Relaxed structures: CdHgSTe

In CdHgSTe, every Cd atom was replaced by Zn, Sn or Pb. Each began in the structure of CdHgSTe, and the atoms and the lattice relaxed within its symmetry.

SnHgSTe (R3m), unstable to distortion according to a learned potential, relaxed in PBE (VASP):
{"group": "R3m", "cell": {"a": 4.27, "c": 27.739}, "sites": [["Hg", "3a", 0, 0, 0.9929], ["S", "3a", 0, 0, 0.6405], ["Sn", "3a", 0, 0, 0.5051], ["Te", "3a", 0, 0, 0.1115]]}

PbHgSTe (R3m), unstable to distortion according to a learned potential, relaxed in PBE (VASP):
{"group": "R3m", "cell": {"a": 4.353, "c": 26.287}, "sites": [["Hg", "3a", 0, 0, 0.007], ["Pb", "3a", 0, 0, 0.4909], ["S", "3a", 0, 0, 0.3628], ["Te", "3a", 0, 0, 0.8892]]}

ZnHgSTe (R3m), held on the lattice of CdHgSTe, relaxed in PBE (VASP):
{"group": "R3m", "cell": {"a": 4.467, "c": 21.868}, "sites": [["Hg", "3a", 0, 0, 0.0052], ["S", "3a", 0, 0, 0.3824], ["Te", "3a", 0, 0, 0.8705], ["Zn", "3a", 0, 0, 0.4918]]}
